Relaxed structures: CaInAlO4

Films of CaInAlO4 with (11-20) faces were cut to different thicknesses. Each has the bulk's composition, and bare surfaces. Indices refer to the conventional cell of the ordered crystal (R3m). The in-plane lattice was held at the bulk's, and all atoms relaxed.

The (11-20) surface of CaInAlO4 (R3m), 5.1 Å film, relaxed in PBEsol (Quantum ESPRESSO):
21
Lattice="9.0741 -0.0016 0 -1.2548 5.7107 0 0 0 16.3801" pbc="T T F"
O 4.499 1.912 6.218
Ca 4.851 4.068 6.245
O 1.08 1.332 6.427
O 7.187 4.128 6.586
Al 2.794 1.869 6.71
In -0.254 2.878 6.667
O 2.523 3.64 6.692
O 3.12 0.794 8.19
Ca 5.572 1.414 8.19
O 7.906 1.543 8.19
O 0.465 4.226 8.19
Al 2.361 4.634 8.19
O 4.247 4.965 8.19
In -1.164 5.575 8.19
Al 2.794 1.869 9.671
In -0.254 2.878 9.713
O 2.523 3.64 9.688
O 7.187 4.128 9.795
O 1.08 1.332 9.953
Ca 4.851 4.068 10.135
O 4.499 1.912 10.162

The (11-20) surface of CaInAlO4 (R3m), 6.8 Å film, relaxed in PBEsol (Quantum ESPRESSO):
28
Lattice="9.0741 -0.0016 0 -1.2548 5.7107 0 0 0 18.0702" pbc="T T F"
O 4.404 1.991 6.16
Ca 5.005 4.058 6.191
O 1.089 1.19 6.432
O 7.253 4.111 6.617
Al 2.752 1.812 6.762
O 2.207 3.527 6.786
In -0.08 2.927 6.889
Ca 5.583 1.373 8.015
O 4.155 4.891 8.039
In -1.126 5.665 8.005
O 7.838 1.586 8.142
O 3.227 0.799 8.243
Al 2.295 4.606 8.227
O 0.432 4.283 8.474
O 1.059 1.428 9.596
Al 2.922 1.75 9.843
O 2.599 3.654 9.828
O 7.21 4.442 9.928
O 4.782 2.036 10.031
In -0.499 2.809 10.066
Ca 4.956 4.229 10.055
In 0.548 0.072 11.181
O 2.835 0.672 11.284
Al 2.124 4.668 11.308
O 7.88 1.256 11.453
O 0.462 4.045 11.638
Ca 5.633 1.203 11.879
O 3.777 4.847 11.91

The (11-20) surface of CaInAlO4 (R3m), 8.5 Å film, relaxed in PBEsol (Quantum ESPRESSO):
35
Lattice="9.0741 -0.0016 0 -1.2548 5.7107 0 0 0 19.7603" pbc="T T F"
O 4.373 1.94 6.138
Ca 4.97 4.019 6.14
O 1.054 1.172 6.48
O 7.22 4.103 6.629
Al 2.732 1.779 6.781
In -0.11 2.938 6.788
O 2.217 3.497 6.778
Ca 5.597 1.359 7.946
O 4.125 4.898 7.95
O 7.872 1.632 8.19
Al 2.294 4.575 8.24
In -1.077 5.696 8.157
O 3.168 0.757 8.268
O 0.441 4.225 8.401
O 1.09 1.339 9.88
Al 2.928 1.713 9.88
O 4.776 2.056 9.88
In -0.456 2.87 9.88
O 2.631 3.68 9.88
Ca 4.992 4.223 9.88
O 7.188 4.561 9.88
O 0.441 4.225 11.359
O 3.168 0.757 11.493
Al 2.294 4.575 11.521
O 7.872 1.632 11.57
In -1.077 5.696 11.603
Ca 5.597 1.359 11.815
O 4.125 4.898 11.81
Al 2.732 1.779 12.979
In -0.11 2.938 12.972
O 2.217 3.497 12.982
O 7.22 4.103 13.132
O 1.054 1.172 13.28
O 4.373 1.94 13.622
Ca 4.97 4.019 13.621
